Hexagonal TaPdSi from first principles

This crystal was derived from ZrPdSi (P-62m) by replacing Zr by Ta.

Method
r2SCAN: meta-GGA DFT, gave the structure
HSE06: hybrid DFT, at the r2SCAN geometry
PBEsol: plane-wave DFT, relaxed for itself
MACE-MPA-0: machine-learned potential, relaxed for itself

Computing times, on virtual CPUs of a shared AMD EPYC server
Method | k-points | One run
r2SCAN | 5×5×8 | 47 s on 1 CPU
PBEsol | 5×5×8 | 25 s on 1 CPU
r2SCAN+rVV10 | 5×5×8 | 26 s on 1 CPU
HSE06 | 5×5×8 | 62 s on 4 CPUs
MACE-MPA-0 | n/a | under 1 s on 1 CPU
PBEsol+DMFT (w2dynamics) | 10×8×8 | not given
One run is the wall time to compute the 9-atom cell from scratch, at fixed geometry with those k-points, plus any analysis of its bands, orbitals and charges, which differs between methods. DMFT's k-points and times are for primitive cells, which can have fewer atoms, and one run covers its bands and all the iterations of its loop.

HSE06 tends to make a metal's bands too wide and its moments too large, so a GGA is often nearer to measurement. The density of states is a broadened average over interpolated bands, and can be 20% or more from the value at the Fermi level itself.

Properties
Property | r2SCAN | HSE06 | PBEsol | MACE-MPA-0
Formation energy (eV/atom) | −0.551 | n/a | −0.615 | −0.568
Volume per atom (Å³) | 14.98 | n/a | 14.79 | 14.95
Bulk modulus (GPa) | n/a | n/a | 222 | 210
Density of states at E_F (states/eV per atom) | 0.76 | 0.63 | 0.79 | n/a
Shear modulus (GPa) | n/a | n/a | 105 | 88
Debye temperature from elasticity (K) | n/a | n/a | 405 | 371
Highest phonon at Γ (cm⁻¹) | n/a | n/a | 390 | 368

It has no band gap in r2SCAN, and the states at the Fermi level are mainly Ta d. It has none in HSE06 either. Dynamical mean-field theory (PBEsol+DMFT in w2dynamics; U = 5.1 eV and J = 0.7 eV on Pd d) describes the paramagnet at 600 K. Such results depend on U and J. The paramagnet is a Fermi liquid. It has a mass enhancement of 1.0 and no large unscreened d moment.

Stability
At 0 K, PBEsol finds no imaginary vibration in a supercell of 144 atoms.

Structure
Hexagonal, P-62m (No. 189), with a = 6.397 Å, c = 3.804 Å
Si 1a (0, 0, 0), 2d (1/3, 2/3, 1/2)
Ta 3f (0, 0.4121, 0)
Pd 3g (0, 0.7425, 1/2)